Tetragonal Rb2TlAlCl6 from first principles

This crystal was modelled from Cs2TlInCl6 (P4/mmm; itself made from CsPbI3 by substitution) by replacing In by Sc, then replacing Cs by Rb, then replacing Sc by Al.

r2SCAN: meta-GGA DFT (VASP), gave the structure
PBEsol: plane-wave DFT (VASP), relaxed for itself
PET-OMat-S: machine-learned potential, relaxed for itself

Computing times, on virtual CPUs of a shared Intel Xeon server
Method | k-points | One run
r2SCAN (VASP) | 6×6×3 | not given
r2SCAN (GPAW) | 6×6×3 | 9.2 min on 8 CPUs
PBEsol (VASP) | 6×6×3 | not given
TPSS (VASP) | 6×6×3 | not given
PET-OMat-S | n/a | under 1 s on 1 CPU
One run is the wall time to compute the 10-atom cell from scratch, at fixed geometry with those k-points, plus any analysis of its bands, orbitals and charges, which differs between methods.

A machine-learned potential finds that this structure, once disturbed, distorts and gains at least 236 meV per atom. The density of states is a broadened average over interpolated bands, and can be 20% or more from the value at the Fermi level itself.

data_Rb2TlAlCl6
_symmetry_space_group_name_H-M 'P4/mmm'
_symmetry_Int_Tables_number 123
_cell_length_a 5.523
_cell_length_b 5.523
_cell_length_c 10.419
_cell_angle_alpha 90
_cell_angle_beta 90
_cell_angle_gamma 90
loop_
_atom_site_label
_atom_site_fract_x
_atom_site_fract_y
_atom_site_fract_z
Cl1 0 0.5 0
Cl2 0 0 0.2037
Cl3 0 0.5 0.5
Al1 0 0 0
Rb1 0.5 0.5 0.2801
Tl1 0 0 0.5

Property | r2SCAN | PBEsol | PET-OMat-S
Formation energy (eV/atom) | −1.625 | −1.438 | −1.576
Volume per atom (Å³) | 31.79 | 30.40 | 32.75
Density of states at E_F (states/eV per atom) | 0.07 | 0.11 | n/a

It has no band gap in r2SCAN, and the states at the Fermi level are mainly Cl p and Al s.

At 0 K, PET-OMat-S finds it unstable, with imaginary vibration at the zone centre (down to 284i cm⁻¹).